Relaxed structures: CsLaIn2Br6

In CsLaIn2Br6, every La atom was replaced by Y or Bi. Each began in the structure of CsLaIn2Br6, and the atoms and the lattice relaxed within its symmetry.

CsLaIn2Br6 (R3), relaxed in HSE06 (our DFT code):
{"group": "R3", "cell": {"a": 8.392, "c": 21.922}, "sites": [["Br", "9b", 0.0184, 0.3814, 0.2207], ["Br", "9b", 0.0345, 0.7508, 0.3968], ["Cs", "3a", 0, 0, 0.0015], ["In", "3a", 0, 0, 0.2889], ["In", "3a", 0, 0, 0.7975], ["La", "3a", 0, 0, 0.4863]]}

CsLaIn2Br6 (R3), relaxed in AM05 (VASP):
{"group": "R3", "cell": {"a": 8.278, "c": 21.904}, "sites": [["Br", "9b", 0.0179, 0.3755, 0.2195], ["Br", "9b", 0.0444, 0.6222, 0.0631], ["Cs", "3a", 0, 0, 0.002], ["In", "3a", 0, 0, 0.2909], ["In", "3a", 0, 0, 0.8001], ["La", "3a", 0, 0, 0.4857]]}

CsLaIn2Br6 (R3), relaxed in r2SCAN+SOC (our DFT code):
{"group": "R3", "cell": {"a": 8.377, "c": 21.201}, "sites": [["Br", "9b", 0.0164, 0.3852, 0.2236], ["Br", "9b", 0.0442, 0.6186, 0.0596], ["Cs", "3a", 0, 0, 0.0076], ["In", "3a", 0, 0, 0.2843], ["In", "3a", 0, 0, 0.7987], ["La", "3a", 0, 0, 0.4861]]}

CsLaIn2Br6 (R3), relaxed in HISS (our DFT code):
{"group": "R3", "cell": {"a": 8.363, "c": 21.718}, "sites": [["Br", "9b", 0.0477, 0.3496, 0.1121], ["Br", "9b", 0.0842, 0.7011, 0.2704], ["Cs", "3a", 0, 0, 0.9982], ["In", "3a", 0, 0, 0.2027], ["In", "3a", 0, 0, 0.712], ["La", "3a", 0, 0, 0.5133]]}

CsLaIn2Br6 (R3), relaxed in WC (SIESTA):
{"group": "R3", "cell": {"a": 8.231, "c": 20.775}, "sites": [["Br", "9b", 0.0103, 0.3805, 0.2244], ["Br", "9b", 0.0409, 0.6103, 0.0579], ["Cs", "3a", 0, 0, 0.0126], ["In", "3a", 0, 0, 0.2806], ["In", "3a", 0, 0, 0.8], ["La", "3a", 0, 0, 0.4863]]}

CsYIn2Br6 (R3), relaxed in HSE06 (our DFT code):
{"group": "R3", "cell": {"a": 8.277, "c": 21.58}, "sites": [["Br", "9b", 0.0604, 0.3711, 0.114], ["Br", "9b", 0.0824, 0.692, 0.2665], ["Cs", "3a", 0, 0, 0.0019], ["In", "3a", 0, 0, 0.2019], ["In", "3a", 0, 0, 0.7124], ["Y", "3a", 0, 0, 0.516]]}

CsYIn2Br6 (R3), relaxed in r2SCAN+SOC (our DFT code):
{"group": "R3", "cell": {"a": 8.254, "c": 20.971}, "sites": [["Br", "9b", 0.0618, 0.3715, 0.1114], ["Br", "9b", 0.089, 0.7054, 0.2694], ["Cs", "3a", 0, 0, 0.9982], ["In", "3a", 0, 0, 0.2], ["In", "3a", 0, 0, 0.7167], ["Y", "3a", 0, 0, 0.5163]]}

CsYIn2Br6 (R3), relaxed in WC (SIESTA):
{"group": "R3", "cell": {"a": 8.105, "c": 20.582}, "sites": [["Br", "9b", 0.0257, 0.2977, 0.5562], ["Br", "9b", 0.0453, 0.616, 0.0616], ["Cs", "3a", 0, 0, 0.0076], ["In", "3a", 0, 0, 0.2796], ["In", "3a", 0, 0, 0.8033], ["Y", "3a", 0, 0, 0.4826]]}

CsBiIn2Br6 (R3), relaxed in PBEsol (our DFT code):
{"group": "R3", "cell": {"a": 7.994, "c": 21.733}, "sites": [["Bi", "3a", 0, 0, 0.4809], ["Br", "9b", 0.0262, 0.6047, 0.0626], ["Br", "9b", 0.0441, 0.3656, 0.2201], ["Cs", "3a", 0, 0, 0.9982], ["In", "3a", 0, 0, 0.2898], ["In", "3a", 0, 0, 0.8091]]}

CsBiIn2Br6 (R3), relaxed in r2SCAN (our DFT code):
{"group": "R3", "cell": {"a": 8.141, "c": 21.975}, "sites": [["Bi", "3a", 0, 0, 0.5185], ["Br", "9b", 0.0127, 0.2956, 0.4465], ["Br", "9b", 0.0865, 0.7252, 0.2697], ["Cs", "3a", 0, 0, 0.0029], ["In", "3a", 0, 0, 0.1931], ["In", "3a", 0, 0, 0.7104]]}

CsBiIn2Br6 (R3), relaxed in AM05 (VASP):
{"group": "R3", "cell": {"a": 8.171, "c": 21.965}, "sites": [["Bi", "3a", 0, 0, 0.4825], ["Br", "9b", 0.0379, 0.6165, 0.064], ["Br", "9b", 0.0409, 0.3719, 0.2192], ["Cs", "3a", 0, 0, 0.9997], ["In", "3a", 0, 0, 0.2901], ["In", "3a", 0, 0, 0.8046]]}

CsBiIn2Br6 (R3), relaxed in r2SCAN+SOC (our DFT code):
{"group": "R3", "cell": {"a": 8.027, "c": 22.296}, "sites": [["Bi", "3a", 0, 0, 0.5194], ["Br", "9b", 0.0228, 0.3968, 0.1151], ["Br", "9b", 0.0893, 0.7424, 0.2699], ["Cs", "3a", 0, 0, 0.0031], ["In", "3a", 0, 0, 0.1893], ["In", "3a", 0, 0, 0.7071]]}

CsBiIn2Br6 (R3), relaxed in HISS (our DFT code):
{"group": "R3", "cell": {"a": 8.255, "c": 21.711}, "sites": [["Bi", "3a", 0, 0, 0.5162], ["Br", "9b", 0.0504, 0.3727, 0.1125], ["Br", "9b", 0.0806, 0.7, 0.2685], ["Cs", "3a", 0, 0, 0.0026], ["In", "3a", 0, 0, 0.2], ["In", "3a", 0, 0, 0.7117]]}

CsBiIn2Br6 (R3), relaxed in WC (SIESTA):
{"group": "R3", "cell": {"a": 8.123, "c": 21.152}, "sites": [["Bi", "3a", 0, 0, 0.4815], ["Br", "9b", 0.0118, 0.3015, 0.5567], ["Br", "9b", 0.0335, 0.6056, 0.0594], ["Cs", "3a", 0, 0, 0.0072], ["In", "3a", 0, 0, 0.2826], ["In", "3a", 0, 0, 0.8069]]}

CsYIn2Br6 (R3), held on the lattice of CsLaIn2Br6, relaxed in HSE06 (our DFT code):
{"group": "R3", "cell": {"a": 8.392, "c": 21.922}, "sites": [["Br", "9b", 0.0176, 0.7484, 0.4008], ["Br", "9b", 0.0317, 0.2978, 0.5509], ["Cs", "3a", 0, 0, 0.997], ["In", "3a", 0, 0, 0.2932], ["In", "3a", 0, 0, 0.7966], ["Y", "3a", 0, 0, 0.4845]]}

CsYIn2Br6 (R3), held on the lattice of CsLaIn2Br6, relaxed in PBEsol (our DFT code):
{"group": "R3", "cell": {"a": 8.178, "c": 21.233}, "sites": [["Br", "9b", 0.0203, 0.2975, 0.5526], ["Br", "9b", 0.0365, 0.7542, 0.3987], ["Cs", "3a", 0, 0, 0.9991], ["In", "3a", 0, 0, 0.2885], ["In", "3a", 0, 0, 0.801], ["Y", "3a", 0, 0, 0.4838]]}

CsYIn2Br6 (R3), held on the lattice of CsLaIn2Br6, relaxed in r2SCAN (our DFT code):
{"group": "R3", "cell": {"a": 8.377, "c": 21.204}, "sites": [["Br", "9b", 0.0658, 0.3702, 0.1127], ["Br", "9b", 0.0875, 0.6966, 0.2684], ["Cs", "3a", 0, 0, 0.9997], ["In", "3a", 0, 0, 0.2025], ["In", "3a", 0, 0, 0.7128], ["Y", "3a", 0, 0, 0.5153]]}

CsYIn2Br6 (R3), held on the lattice of CsLaIn2Br6, relaxed in r2SCAN+SOC (our DFT code):
{"group": "R3", "cell": {"a": 8.372, "c": 21.233}, "sites": [["Br", "9b", 0.0287, 0.2964, 0.5538], ["Br", "9b", 0.0301, 0.7541, 0.3983], ["Cs", "3a", 0, 0, 0.0001], ["In", "3a", 0, 0, 0.2875], ["In", "3a", 0, 0, 0.7977], ["Y", "3a", 0, 0, 0.4846]]}

CsYIn2Br6 (R3), held on the lattice of CsLaIn2Br6, relaxed in HISS (our DFT code):
{"group": "R3", "cell": {"a": 8.362, "c": 21.722}, "sites": [["Br", "9b", 0.0177, 0.7483, 0.4006], ["Br", "9b", 0.0315, 0.2984, 0.5516], ["Cs", "3a", 0, 0, 0.997], ["In", "3a", 0, 0, 0.2916], ["In", "3a", 0, 0, 0.7967], ["Y", "3a", 0, 0, 0.4846]]}

CsYIn2Br6 (R3), held on the lattice of CsLaIn2Br6, relaxed in WC (SIESTA):
{"group": "R3", "cell": {"a": 8.231, "c": 20.779}, "sites": [["Br", "9b", 0.0257, 0.2981, 0.5545], ["Br", "9b", 0.0419, 0.7602, 0.3966], ["Cs", "3a", 0, 0, 0.0058], ["In", "3a", 0, 0, 0.2823], ["In", "3a", 0, 0, 0.8009], ["Y", "3a", 0, 0, 0.4838]]}
